Computed properties of HfZr3S8 (R-3m)

This crystal was built from HfZr3O8 (R-3m; itself made from ZrO2 by substitution) by replacing O by S.

How was it computed?
We optimised the atoms and lattice with plane-wave PBEsol in VASP, keeping the symmetry. For comparison we relaxed it with the machine-learned potential MACE-MPA-0.

Computing times, on virtual CPUs of a shared server
Method | k-points | One run
PBEsol (VASP) | 9×9×9 | 2.6 min on 8 CPUs
MACE-MPA-0 | n/a | under 1 s on 1 CPU
One run is the wall time to compute the 12-atom cell from scratch, at fixed geometry with those k-points, plus any analysis of its bands, orbitals and charges, which differs between methods.

The cell's proportions changed by 32% as it relaxed. The formation energy's elemental references include the S8 molecule.

What does the calculation predict?
Formation energy (eV/atom): PBEsol gives −1.372, MACE-MPA-0 gives −1.340
Volume per atom (Å³): PBEsol gives 18.42, MACE-MPA-0 gives 18.45
Bulk modulus (GPa): MACE-MPA-0 gives 84

It has no band gap in PBEsol.

What is known of its stability?
At 0 K, MACE-MPA-0 finds no imaginary vibration in a supercell of 48 atoms.

Where are the atoms?
The crystal is trigonal (R-3m). Its primitive cell in fractional coordinates:
a, b, c = 4.691, 4.691, 11.915 Å; α, β, γ = 90°, 101.35°, 120°
S 0.1459 0.0729 0.2188
S 0.3529 0.1765 0.5294
S 0.6471 0.8235 0.4706
S 0.8541 0.9271 0.7812
S 0.144 0.572 0.7161
S 0.3548 0.6774 0.0322
S 0.6452 0.3226 0.9678
S 0.856 0.428 0.2839
Zr 0 0 0
Zr 0.5005 0.7502 0.2507
Zr 0.4995 0.2498 0.7493
Hf 0 0.5 0.5

Hf has 8 S at 2.51 to 2.73 Å; Zr has 8 S at 2.54 to 2.74 Å.